Orthorhombic NiSnP2O8 from first principles

The starting structure is that of MnFeP2O8 (Pmc21), with Mn replaced by Ni, and Fe replaced by Sn.

VASP relaxed the atoms and the lattice in PBE+U, with PBE PAW potentials (O, P, Ni_pv, Sn_d), a 520 eV cutoff, Gaussian smearing of 0.05 eV, U = 6.2 eV on Ni d and 4×5×2 k-points along the computed cell's own vectors. r2SCAN was run once at that geometry, with no U, from the same starting spins. The spins are collinear and spin–orbit coupling is left out, so no moment has an orbital part. An atom's moment is the part within a sphere round it, so the atoms' moments needn't add up to the cell's. In a test, such moments on V to Ni lay typically 0.2 to 0.4 μB from measured ordered moments. In a test, a search of spin orders like the one below ended with antiparallel spins for three in four known antiferromagnets, and with parallel ones for seven in eight ferromagnets.

Computing times, on virtual CPUs of a shared Intel Xeon server
Method | k-points | Work | Runs | Total CPU time
PBE+U (VASP) | 4×5×2 | 1 cell of 24 atoms, relaxed | 3 | 80 min
r2SCAN (VASP) | 4×5×2 | 1 cell of 24 atoms, fixed geometry | 1 | 68 min
A total includes any relaxation, mostly from another method's geometry, and further runs for band edges, spin states, other properties or references, whose cells and meshes can differ.

The PBE+U formation energy is against the pure elements, each relaxed by the same method but with no U on Ni. It includes the fitted corrections of Wang et al. (2021) that the Materials Project uses: −0.687 eV for each O and −2.541 eV for each Ni. In a test on known compounds, such values lay typically 0.05 eV per atom from measured enthalpies, and over 0.18 in one case of ten. It doesn't show whether the crystal is stable against other compounds.

The crystal is orthorhombic, Pmc21 (No. 26), with a = 5.900 Å, b = 4.933 Å, c = 10.011 Å. These and the sites are of the conventional cell, and the computed one has 24 atoms.

Element | Site | Position | Spin moment in PBE+U (μB) | Spin moment in r2SCAN (μB)
O | 2b | 1/2, 0.0842, 0.9409 | 0.02 | 0.04
O | 2a | 0, 0.0680, 0.8859 | 0.00 | 0.00
O | 2b | 1/2, 0.4476, 0.1191 | 0.02 | 0.04
O | 2a | 0, 0.4319, 0.0591 | 0.00 | 0.00
O | 4c | 0.2028, 0.4760, 0.3364 | 0.02 | 0.04
O | 4c | 0.2940, 0.0068, 0.6629 | 0.02 | 0.03
P | 2a | 0, 0.6241, 0.4081 | 0.00 | 0.00
P | 2b | 1/2, 0.1480, 0.0885 | 0.01 | 0.01
Ni | 2b | 1/2, 0.6886, 0.2757 | 1.83 | 1.74
Sn | 2a | 0, 0.1858, 0.2243 | 0.00 | 0.00

Property | Method and value
Net spin moment of the 24-atom cell | PBE+U gives 4.00 μB, r2SCAN gives 4.01 μB
Formation energy | PBE+U gives −2.311 eV/atom
Volume | PBE+U gives 12.14 Å³ per atom

In PBE+U the state given has parallel spins, and a gap at the computed k-points. Its spins started with sizes of 3 μB on Ni. The crystal was first relaxed from a start with parallel spins, and one other pattern of signs was then tried at that geometry. The first state is the one given. The other had antiparallel spins that cancel, and lay within 1 meV per atom of Ni of it, above or below. So small a difference leaves the true order open. The relaxation kept the symmetry of the atoms and their starting spins. Any distortions of under 0.02 Å were then averaged out.